Computed properties of MgAgP (P-62m)

The starting structure is that of CaAgP (P-62m), with Ca replaced by Mg.

The geometry is from PBE (our DFT code, 420 eV cutoff) under symmetry constraints. Values from the machine-learned potential PET-OMat-S follow a separate relaxation.

Computing times, on virtual CPUs of a shared Intel Xeon (Granite Rapids) server
Method | k-points | One run
PBE (our DFT code) | 5×5×8 | 76 s on 1 CPU
r2SCAN (VASP) | 5×5×8 | not given
HSEsol (VASP) | 3×3×4 | not given
PET-OMat-S | n/a | under 1 s on 1 CPU
One run is the wall time to compute the 9-atom cell from scratch, at fixed geometry with those k-points, plus any analysis of its bands, orbitals and charges, which differs between methods.

The formation energy's elemental references include orthorhombic P.

data_MgAgP
_symmetry_space_group_name_H-M 'P-62m'
_symmetry_Int_Tables_number 189
_cell_length_a 6.842
_cell_length_b 6.842
_cell_length_c 3.943
_cell_angle_alpha 90
_cell_angle_beta 90
_cell_angle_gamma 120
loop_
_atom_site_label
_atom_site_fract_x
_atom_site_fract_y
_atom_site_fract_z
Mg1 0 0.5975 0.5
P1 0 0 0.5
P2 0.3333 0.6667 0
Ag1 0 0.2616 0

Property | PBE | PET-OMat-S
Formation energy (eV/atom) | −0.298 | −0.287
Volume per atom (Å³) | 17.76 | 17.73
Bulk modulus (GPa) | 79 | 79
Shear modulus (GPa) | 22 | 19
Highest TO phonon at Γ (cm⁻¹) | 287 | 281

It has no band gap in PBE.

At 0 K, PBE finds no imaginary vibration at the zone centre, though PET-OMat-S finds a vibration that is very soft or unstable.